Relaxed structures: Mg4Zn3O7

Biaxial strain was applied to Mg4Zn3O7 in the (11-20) plane. Positive strain is tensile. Indices refer to the conventional cell of the ordered crystal (R3m). On the cubic axes of the simpler crystal in which Mg and Zn aren't told apart, (11-20) is of the type {110}. The atoms and the rest of the lattice relaxed, so that the only stress is the imposed one.

Mg4Zn3O7 (R3m), -1.5% biaxial strain in the (11-20) plane, relaxed in r2SCAN (VASP):
{"group": "Cm", "cell": {"a": 5.107, "b": 3.022, "c": 16.916, "beta": 95.78}, "sites": [["Mg", "2a", 0.0013, 0, 0.0019], ["Mg", "2a", 0.2148, 0.5, 0.1433], ["Mg", "2a", 0.3565, 0.5, 0.5704], ["Mg", "2a", 0.4281, 0, 0.2847], ["O", "2a", 0.0716, 0, 0.214], ["O", "2a", 0.144, 0.5, 0.9328], ["O", "2a", 0.2135, 0, 0.6395], ["O", "2a", 0.2852, 0.5, 0.3537], ["O", "2a", 0.358, 0, 0.0726], ["O", "2a", 0.4286, 0.5, 0.7861], ["O", "2a", 0.4994, 0, 0.5013], ["Zn", "2a", 0.0707, 0.5, 0.7132], ["Zn", "2a", 0.1419, 0, 0.4275], ["Zn", "2a", 0.2864, 0, 0.859]]}

Mg4Zn3O7 (R3m), -1.5% biaxial strain in the (11-20) plane, relaxed in PBEsol (VASP):
{"group": "Cm", "cell": {"a": 5.118, "b": 3.03, "c": 16.922, "beta": 95.79}, "sites": [["Mg", "2a", 0.0012, 0, 0.0013], ["Mg", "2a", 0.2146, 0.5, 0.1432], ["Mg", "2a", 0.3563, 0.5, 0.5706], ["Mg", "2a", 0.4282, 0, 0.2851], ["O", "2a", 0.0715, 0, 0.2141], ["O", "2a", 0.1438, 0.5, 0.9321], ["O", "2a", 0.2135, 0, 0.6398], ["O", "2a", 0.2856, 0.5, 0.3543], ["O", "2a", 0.3578, 0, 0.0723], ["O", "2a", 0.4287, 0.5, 0.786], ["O", "2a", 0.4992, 0, 0.5013], ["Zn", "2a", 0.0703, 0.5, 0.7133], ["Zn", "2a", 0.1424, 0, 0.4278], ["Zn", "2a", 0.287, 0, 0.8586]]}

Mg4Zn3O7 (R3m), -3% biaxial strain in the (11-20) plane, relaxed in r2SCAN (VASP):
{"group": "Cm", "cell": {"a": 5.029, "b": 3.055, "c": 16.658, "beta": 95.78}, "sites": [["Mg", "2a", 0.0017, 0, 0.0018], ["Mg", "2a", 0.2153, 0.5, 0.1433], ["Mg", "2a", 0.3562, 0.5, 0.5704], ["Mg", "2a", 0.4285, 0, 0.2847], ["O", "2a", 0.0721, 0, 0.214], ["O", "2a", 0.1434, 0.5, 0.9328], ["O", "2a", 0.2137, 0, 0.6394], ["O", "2a", 0.2864, 0.5, 0.3537], ["O", "2a", 0.3584, 0, 0.0726], ["O", "2a", 0.4279, 0.5, 0.7861], ["O", "2a", 0.4987, 0, 0.5013], ["Zn", "2a", 0.0695, 0.5, 0.7132], ["Zn", "2a", 0.1422, 0, 0.4276], ["Zn", "2a", 0.286, 0, 0.859]]}

Mg4Zn3O7 (R3m), -3% biaxial strain in the (11-20) plane, relaxed in PBEsol (VASP):
{"group": "Cm", "cell": {"a": 5.04, "b": 3.064, "c": 16.664, "beta": 95.79}, "sites": [["Mg", "2a", 0.0019, 0, 0.0013], ["Mg", "2a", 0.215, 0.5, 0.1432], ["Mg", "2a", 0.3558, 0.5, 0.5706], ["Mg", "2a", 0.4281, 0, 0.2852], ["O", "2a", 0.0718, 0, 0.2141], ["O", "2a", 0.1436, 0.5, 0.9322], ["O", "2a", 0.2136, 0, 0.6398], ["O", "2a", 0.2863, 0.5, 0.3543], ["O", "2a", 0.3582, 0, 0.0723], ["O", "2a", 0.4286, 0.5, 0.786], ["O", "2a", 0.4979, 0, 0.5013], ["Zn", "2a", 0.0696, 0.5, 0.7133], ["Zn", "2a", 0.1421, 0, 0.4278], ["Zn", "2a", 0.2876, 0, 0.8586]]}

Mg4Zn3O7 (R3m), -4.5% biaxial strain in the (11-20) plane, relaxed in r2SCAN (VASP):
{"group": "Cm", "cell": {"a": 4.951, "b": 3.091, "c": 16.401, "beta": 95.78}, "sites": [["Mg", "2a", 0.0022, 0, 0.0018], ["Mg", "2a", 0.2147, 0.5, 0.1432], ["Mg", "2a", 0.3559, 0.5, 0.5704], ["Mg", "2a", 0.4273, 0, 0.2846], ["O", "2a", 0.0713, 0, 0.2138], ["O", "2a", 0.1436, 0.5, 0.9329], ["O", "2a", 0.2142, 0, 0.6395], ["O", "2a", 0.2862, 0.5, 0.3535], ["O", "2a", 0.3581, 0, 0.0726], ["O", "2a", 0.4291, 0.5, 0.7863], ["O", "2a", 0.4975, 0, 0.5013], ["Zn", "2a", 0.0699, 0.5, 0.7135], ["Zn", "2a", 0.1418, 0, 0.4274], ["Zn", "2a", 0.2882, 0, 0.8591]]}

Mg4Zn3O7 (R3m), -4.5% biaxial strain in the (11-20) plane, relaxed in PBEsol (VASP):
{"group": "Cm", "cell": {"a": 4.962, "b": 3.102, "c": 16.406, "beta": 95.79}, "sites": [["Mg", "2a", 0.0024, 0, 0.0012], ["Mg", "2a", 0.2153, 0.5, 0.1432], ["Mg", "2a", 0.3553, 0.5, 0.5706], ["Mg", "2a", 0.4281, 0, 0.2852], ["O", "2a", 0.072, 0, 0.2141], ["O", "2a", 0.1433, 0.5, 0.9322], ["O", "2a", 0.2137, 0, 0.6398], ["O", "2a", 0.2871, 0.5, 0.3543], ["O", "2a", 0.3585, 0, 0.0723], ["O", "2a", 0.4285, 0.5, 0.786], ["O", "2a", 0.4968, 0, 0.5014], ["Zn", "2a", 0.069, 0.5, 0.7134], ["Zn", "2a", 0.1418, 0, 0.4279], ["Zn", "2a", 0.2882, 0, 0.8586]]}

Mg4Zn3O7 (R3m), -4.5% biaxial strain in the (11-20) plane, other dimensions held, relaxed in r2SCAN (VASP):
{"group": "Cm", "cell": {"a": 4.951, "b": 2.993, "c": 16.401, "beta": 95.78}, "sites": [["Mg", "2a", 0.0019, 0, 0.0023], ["Mg", "2a", 0.2147, 0.5, 0.1433], ["Mg", "2a", 0.3562, 0.5, 0.5702], ["Mg", "2a", 0.4276, 0, 0.2843], ["O", "2a", 0.0713, 0, 0.2137], ["O", "2a", 0.1443, 0.5, 0.9336], ["O", "2a", 0.2135, 0, 0.6391], ["O", "2a", 0.2852, 0.5, 0.3531], ["O", "2a", 0.3582, 0, 0.0729], ["O", "2a", 0.4289, 0.5, 0.7864], ["O", "2a", 0.4988, 0, 0.5012], ["Zn", "2a", 0.0702, 0.5, 0.7132], ["Zn", "2a", 0.1419, 0, 0.4271], ["Zn", "2a", 0.2875, 0, 0.8595]]}

Mg4Zn3O7 (R3m), -4.5% biaxial strain in the (11-20) plane, other dimensions held, relaxed in PBEsol (VASP):
{"group": "Cm", "cell": {"a": 4.962, "b": 3.0, "c": 16.406, "beta": 95.79}, "sites": [["Mg", "2a", 0.0018, 0, 0.0018], ["Mg", "2a", 0.2148, 0.5, 0.1433], ["Mg", "2a", 0.3559, 0.5, 0.5704], ["Mg", "2a", 0.4278, 0, 0.2848], ["O", "2a", 0.0715, 0, 0.214], ["O", "2a", 0.1441, 0.5, 0.9329], ["O", "2a", 0.2134, 0, 0.6394], ["O", "2a", 0.2855, 0.5, 0.3537], ["O", "2a", 0.3582, 0, 0.0726], ["O", "2a", 0.4289, 0.5, 0.7861], ["O", "2a", 0.4985, 0, 0.5013], ["Zn", "2a", 0.0702, 0.5, 0.7131], ["Zn", "2a", 0.1419, 0, 0.4275], ["Zn", "2a", 0.2877, 0, 0.8591]]}
